Trigonal Sn2GeSi5 from first principles

The starting structure is that of Si (Fd-3m), with 1/8 of the Si replaced by Ge and 1/4 of the Si replaced by Sn in one ordered arrangement.

Method
The DFT code relaxed the cell in PBEsol, with the DFT code's soft PAW datasets, plane waves to 420 eV, Gaussian smearing of 0.02 eV. That geometry also served for the hybrid PBE0. A copy was also relaxed with the machine-learned potential PET-OMat-S.

Computing times, on virtual CPUs of a shared Intel Xeon (Granite Rapids) server
Method | k-points | One run
PBEsol | 7×7×1 | 89 s on 4 CPUs
PBE0 | 4×4×1 | 24 min on 2 CPUs
PET-OMat-S | n/a | under 1 s on 1 CPU
One run is the wall time to compute the 16-atom cell from scratch, at fixed geometry with those k-points, plus any analysis of its bands, orbitals and charges, which differs between methods.

Structure
data_Sn2GeSi5
_symmetry_space_group_name_H-M 'R3m'
_symmetry_Int_Tables_number 160
_cell_length_a 4.06
_cell_length_b 4.06
_cell_length_c 79.693
_cell_angle_alpha 90
_cell_angle_beta 90
_cell_angle_gamma 120
loop_
_atom_site_label
_atom_site_fract_x
_atom_site_fract_y
_atom_site_fract_z
Si1 0 0 0.3129
Si2 0 0 0.5928
Si3 0 0 0.9348
Si4 0 0 0.22
Si5 0 0 0.1907
Si6 0 0 0.8128
Si7 0 0 0.0916
Si8 0 0 0.7201
Si9 0 0 0.0622
Si10 0 0 0.3421
Ge1 0 0 0.5626
Ge2 0 0 0.4702
Sn1 0 0 0.9674
Sn2 0 0 0.8453
Sn3 0 0 0.437
Sn4 0 0 0.6876

Properties
Method | Band gap (eV) | Formation energy (eV/atom) | Volume per atom (Å³) | Bulk modulus (GPa)
PBEsol | 0.00 | 0.124 | 23.70 | n/a
PBE0 | 1.01 | n/a | n/a | n/a
PET-OMat-S | n/a | 0.131 | 24.40 | 64

It has no band gap in PBEsol.

Stability
At 0 K, PET-OMat-S finds no imaginary vibration in a supercell of 64 atoms. In PBEsol it is unstable against its elements.